Relaxed structures: SrZnGa

Films of SrZnGa were cut with (010) or (100) faces. Each has the bulk's composition, and bare surfaces. Indices refer to the conventional cell of the ordered crystal (Imm2). The in-plane lattice was held at the bulk's, and all atoms relaxed.

SrZnGa (Imm2), relaxed in PBEsol:
{"group": "Imm2", "cell": {"a": 4.596, "b": 7.55, "c": 7.851}, "sites": [["Ga", "4d", 0, 0.3123, 0.2916], ["Sr", "2a", 0, 0, 0.0006], ["Sr", "2b", 0, 0.5, 0.9174], ["Zn", "4d", 0, 0.2013, 0.6232]]}

The (010) surface of SrZnGa (Imm2), 11.3 Å film, relaxed in r2SCAN:
18
Lattice="7.9573 0 0 0 4.6276 0 0 0 23.5896" pbc="T T F"
Zn 1.234 2.314 6.484
Ga 2.182 0 6.591
Sr 7.312 0 7.873
Sr 3.964 2.314 7.868
Ga 2.3 0 9.451
Zn 0.98 2.314 9.499
Zn 4.927 0 10
Ga 6.273 2.314 10.176
Sr 7.835 0 11.795
Sr 3.392 2.314 11.795
Ga 6.273 2.314 13.414
Zn 4.927 0 13.589
Ga 2.3 0 14.139
Zn 0.98 2.314 14.091
Sr 7.312 0 15.716
Sr 3.964 2.314 15.722
Ga 2.182 0 16.999
Zn 1.234 2.314 17.106

The (010) surface of SrZnGa (Imm2), 11.3 Å film, relaxed in PBEsol:
18
Lattice="7.8515 0 0 0 4.596 0 0 0 23.5896" pbc="T T F"
Zn 1.19 2.298 6.649
Ga 2.161 0 6.712
Sr 7.17 0 7.932
Sr 3.957 2.298 7.942
Ga 2.283 0 9.487
Zn 0.951 2.298 9.503
Zn 4.868 0 10.118
Ga 6.201 2.298 10.291
Sr 7.777 0 11.795
Sr 3.306 2.298 11.795
Ga 6.201 2.298 13.298
Zn 4.868 0 13.472
Ga 2.283 0 14.103
Zn 0.951 2.298 14.087
Sr 3.957 2.298 15.648
Sr 7.17 0 15.658
Ga 2.161 0 16.878
Zn 1.19 2.298 16.941

The (100) surface of SrZnGa (Imm2), 9.2 Å film, relaxed in r2SCAN:
24
Lattice="7.9573 0 0 0 7.6652 0 0 0 19.8939" pbc="T T F"
Sr 4.101 3.833 6.275
Sr 3.257 0 6.377
Zn 0.78 2.495 6.439
Zn 0.78 5.17 6.439
Ga 6.319 1.305 6.481
Ga 6.319 6.36 6.481
Zn 5.004 1.434 8.741
Ga 2.389 2.453 8.721
Ga 2.389 5.212 8.721
Zn 5.004 6.232 8.741
Sr 0.154 0 8.827
Sr 7.233 3.833 8.837
Sr 3.255 0 11.057
Sr 4.133 3.833 11.067
Ga 6.367 1.38 11.173
Zn 1.025 2.399 11.153
Zn 1.025 5.266 11.153
Ga 6.367 6.285 11.173
Ga 2.34 2.528 13.413
Ga 2.34 5.137 13.413
Zn 4.759 1.337 13.455
Sr 7.236 3.833 13.517
Zn 4.759 6.328 13.455
Sr 0.122 0 13.619

The (100) surface of SrZnGa (Imm2), 9.2 Å film, relaxed in PBEsol:
24
Lattice="7.8515 0 0 0 7.5503 0 0 0 19.8939" pbc="T T F"
Sr 4.047 3.775 6.299
Sr 3.193 0 6.383
Ga 6.241 1.298 6.495
Zn 0.795 2.457 6.477
Zn 0.795 5.093 6.477
Ga 6.241 6.252 6.495
Ga 2.363 2.412 8.734
Ga 2.363 5.138 8.734
Sr 0.159 0 8.831
Zn 4.923 1.389 8.757
Sr 7.105 3.775 8.833
Zn 4.923 6.161 8.757
Sr 3.179 0 11.061
Zn 0.997 2.386 11.137
Sr 4.085 3.775 11.063
Zn 0.997 5.164 11.137
Ga 6.289 1.363 11.16
Ga 6.289 6.187 11.16
Zn 4.721 1.318 13.417
Ga 2.315 2.477 13.399
Ga 2.315 5.073 13.399
Zn 4.721 6.232 13.417
Sr 7.118 3.775 13.511
Sr 0.121 0 13.595
